Crystal record: Sr2Ca2Sb2O (Imm2)

The starting structure is that of Sr4Bi2O (I4mm), with half of the Sr replaced by Ca and Bi replaced by Sb in one ordered arrangement.

Method
The geometry is from PBEsol (our DFT code, 420 eV cutoff) under symmetry constraints. Single-point runs followed with the hybrid HSE06@PBE (GPAW). Values from the machine-learned potential SevenNet-0 and r2SCAN (our DFT code) follow a separate relaxation.

Computing times, on virtual CPUs of a shared Intel Xeon (Granite Rapids) server
Method | k-points | One run
PBEsol (our DFT code) | 5×5×5 | 25 s on 1 CPU
r2SCAN (our DFT code) | 5×5×5 | 40 s on 1 CPU
HSE06@PBE (GPAW) | 3×3×3 | not given
SevenNet-0 | n/a | under 1 s on 1 CPU
One run is the wall time to compute the 7-atom cell from scratch, at fixed geometry with those k-points, plus any analysis of its bands, orbitals and charges, which differs between methods.

Properties
Property | Method and value
Band gap (eV) | PBEsol gives 0.78, HSE06@PBE gives 1.59, r2SCAN gives 1.25
Formation energy (eV/atom) | PBEsol gives −1.633, SevenNet-0 gives −1.603, r2SCAN gives −1.821
Volume per atom (Å³) | PBEsol gives 27.48, SevenNet-0 gives 28.57, r2SCAN gives 28.37
Bulk modulus (GPa) | PBEsol gives 44, SevenNet-0 gives 38, r2SCAN gives 44
Harmonic-mean electron mass (m_e) | PBEsol gives 0.205
Harmonic-mean hole mass (m_e) | PBEsol gives 0.26
Shear modulus (GPa) | PBEsol gives 29, SevenNet-0 gives 16, r2SCAN gives 30
Highest TO phonon at Γ (cm⁻¹) | PBEsol gives 348, SevenNet-0 gives 297, r2SCAN gives 353

In PBEsol the gap is indirect.

Stability
At 0 K, PBEsol finds no imaginary vibration at the zone centre.

Structure
The crystal is orthorhombic, Imm2 (No. 44), with a = 4.732 Å, b = 4.827 Å, c = 16.840 Å. Its sites are O 2a (0, 0, 0.9838); Ca 2a (0, 0, 0.8422), 2b (0, 1/2, 0.4971); Sr 2a (0, 0, 0.1775), 2b (0, 1/2, 0.0022); Sb 2a (0, 0, 0.3660), 2a (0, 0, 0.6416).